Relaxed structures: InGaAs2

Films of InGaAs2 with (11-20) faces were cut to different thicknesses. Each has the bulk's composition, and bare surfaces. Indices refer to the conventional cell of the ordered crystal (R3m). On the cubic axes of the simpler crystal in which Ga and In aren't told apart, (11-20) is of the type {110}. The in-plane lattice was held at the bulk's, and all atoms relaxed.

The (11-20) surface of InGaAs2 (R3m), 10.6 Å film, relaxed in PBE:
20
Lattice="7.3283 0 0 -2.4309 6.8944 0 0 0 21.4414" pbc="T T F"
As -1.144 3.578 6.128
As 1.071 6.85 6.418
In 5.866 1.07 6.871
Ga 0.957 4.457 7.063
In 5.009 4.232 8.47
Ga 2.561 0.764 8.598
As -2.233 6.871 8.579
As 2.477 3.318 8.664
In 6.187 0.79 10.721
As -1.069 3.447 10.721
Ga 1.307 4.245 10.721
As 1.219 6.799 10.721
Ga 2.561 0.764 12.844
As 2.477 3.318 12.777
As -2.233 6.871 12.863
In 5.009 4.232 12.972
Ga 0.957 4.457 14.379
In 5.866 1.07 14.57
As 1.071 6.85 15.023
As -1.144 3.578 15.314
